Computed properties of Li2Ca2AsSb (P4mm)

Li2Ca2AsSb was built from Na2Ca2AsSb (P4mm; itself made from RbCaAs by substitution) by replacing Na by Li.

How was it computed?
VASP relaxed the cell in PBE, with PBE PAW potentials (Li_sv, Ca_sv, As, Sb), a 520 eV cutoff, Gaussian smearing of 0.1 eV. That geometry also served for G0W0@PBEsol (VASP). A copy was also relaxed with the machine-learned potential PET-OMat-S.

Computing times, on virtual CPUs of a shared server
Method | k-points | One run
PBE (VASP) | 7×7×5 | not given
HSE06@PBE (GPAW) | 4×4×3 | 94 s on 2 CPUs
G0W0@PBEsol (VASP) | 3×3×2 | not given
PET-OMat-S | n/a | under 1 s on 1 CPU
One run is the wall time to compute the 6-atom cell from scratch, at fixed geometry with those k-points, plus any analysis of its bands, orbitals and charges, which differs between methods.

A machine-learned potential finds that this structure, once disturbed, distorts and gains at least 163 meV per atom. The G0W0@PBEsol k-mesh misses a band edge, which was reached by a step of 0.52 eV along the PBE bands.

Where are the atoms?
The crystal is tetragonal (P4mm). Its primitive cell in JSON:
{"lattice_angstrom": [[5.0673, 0.0, 0.0], [0.0, 5.0673, 0.0], [0.0, 0.0, 7.0979]], "species": ["Li", "Li", "Ca", "Ca", "As", "Sb"], "fractional": [[0.0, 0.0, 0.3897], [0.5, 0.5, 0.5869], [0.5, 0.0, 0.0165], [0.0, 0.5, 0.0165], [0.5, 0.5, 0.2279], [0.0, 0.0, 0.7625]]}

What does the calculation predict?
Property | Method and value
Band gap (eV) | PBE gives 0.80, G0W0@PBEsol gives 1.59
Formation energy (eV/atom) | PBE gives −0.651, PET-OMat-S gives −0.648
Volume per atom (Å³) | PBE gives 30.38, PET-OMat-S gives 30.43
Harmonic-mean electron mass (m_e) | PBE gives 0.576

In PBE the gap is indirect; the valence edge is mainly Sb p and Ca d; the conduction edge is mainly Ca d. Local-orbital PBE+D3 in the program CP2K has no result, as it failed a test of convergence.

What is known of its stability?
At 0 K, PBE finds it unstable, with imaginary vibration at the zone centre (down to 149i cm⁻¹).